Relaxed structures: V

In pure V, a fraction x of the V atoms was replaced by Nb. Every composition used one cell of 4 atoms, and the atoms and the lattice relaxed.

NbV (Pm-3m), relaxed in PBE (VASP):
{"group": "Pm-3m", "cell": {"a": 3.164}, "sites": [["Nb", "1a", 0, 0, 0], ["V", "1b", 0.5, 0.5, 0.5]]}

NbV (Pm-3m), relaxed in WC (Quantum ESPRESSO):
{"group": "Pm-3m", "cell": {"a": 3.13}, "sites": [["Nb", "1a", 0, 0, 0], ["V", "1b", 0.5, 0.5, 0.5]]}
